Relaxed structures: Ta3Mo4

In Ta3Mo4, every Ta atom was replaced by Ti or Nb. Each began in the structure of Ta3Mo4, and the atoms and the lattice relaxed within its symmetry.

Ti3Mo4 (R-3m), relaxed in PBEsol:
{"group": "R-3m", "cell": {"a": 4.43, "c": 19.002}, "sites": [["Mo", "6c", 0, 0, 0.1474], ["Mo", "6c", 0, 0, 0.2828], ["Ti", "3a", 0, 0, 0], ["Ti", "6c", 0, 0, 0.4245]]}

Nb3Mo4 (R-3m), relaxed in PBEsol:
{"group": "R-3m", "cell": {"a": 4.487, "c": 19.49}, "sites": [["Mo", "6c", 0, 0, 0.1457], ["Mo", "6c", 0, 0, 0.2841], ["Nb", "3a", 0, 0, 0], ["Nb", "6c", 0, 0, 0.4271]]}
